Crystal record: FeCo2Rh (Pnma)

FeCo2Rh was built from FeIr2Rh (I-4m2) by replacing Ir by Co, then relaxing it anew from a structure of space group Pnma.

How was it computed?
PBEsol: plane-wave DFT (our DFT code), gave the structure
HSE06: hybrid DFT (our DFT code), relaxed for itself
PET-OMat-S: machine-learned potential, relaxed for itself

Computing times, on virtual CPUs of a shared AMD EPYC server
Method | k-points | One run
PBEsol (our DFT code) | 7×7×3 | 1.9 min on 1 CPU
v2-sregTM (VASP) | 7×7×3 | not given
r2SCAN (Quantum ESPRESSO) | 7×7×3 | not given
HSE06 (our DFT code) | 7×7×3 | 1.8 min on 16 CPUs
PET-OMat-S | n/a | 1.1 s on 1 CPU
One run is the wall time to compute the 16-atom cell from scratch, at fixed geometry with those k-points, plus any analysis of its bands, orbitals and charges, which differs between methods.

HSE06 tends to make a metal's bands too wide and its moments too large, so a GGA is often nearer to measurement. The density of states is a broadened average over interpolated bands, and can be 20% or more from the value at the Fermi level itself. The spins were started parallel, and another order may lie lower.

Where are the atoms?
data_FeCo2Rh
_symmetry_space_group_name_H-M 'Pnma'
_symmetry_Int_Tables_number 62
_cell_length_a 4.441
_cell_length_b 4.107
_cell_length_c 10.079
_cell_angle_alpha 90
_cell_angle_beta 90
_cell_angle_gamma 90
loop_
_atom_site_label
_atom_site_fract_x
_atom_site_fract_y
_atom_site_fract_z
Fe1 0.0946 0.25 0.8082
Rh1 0.0907 0.25 0.0663
Co1 0.0791 0.25 0.5645
Co2 0.0846 0.25 0.3149

What is known of its stability?
At 0 K, PBEsol finds no imaginary vibration at the zone centre. In PBEsol another structure, of space group I-4m2, lies 17 meV/atom lower.

What does the calculation predict?
Property | Method and value
Formation energy (eV/atom) | PBEsol gives 0.075, PET-OMat-S gives 0.041
Spin moment per atom (μB) | PBEsol gives 1.48, HSE06 gives 2.07
Volume per atom (Å³) | PBEsol gives 11.49, PET-OMat-S gives 11.68
Bulk modulus (GPa) | PET-OMat-S gives 14
Density of states within 0.4 eV of E_F (states/eV per atom) | PBEsol gives 1.55, HSE06 gives 0.31
Highest phonon at Γ (cm⁻¹) | PBEsol gives 268, PET-OMat-S gives 253

It has no band gap in PBEsol, and the states at the Fermi level are mainly Co d, Rh d and Fe d. It has none in HSE06 either.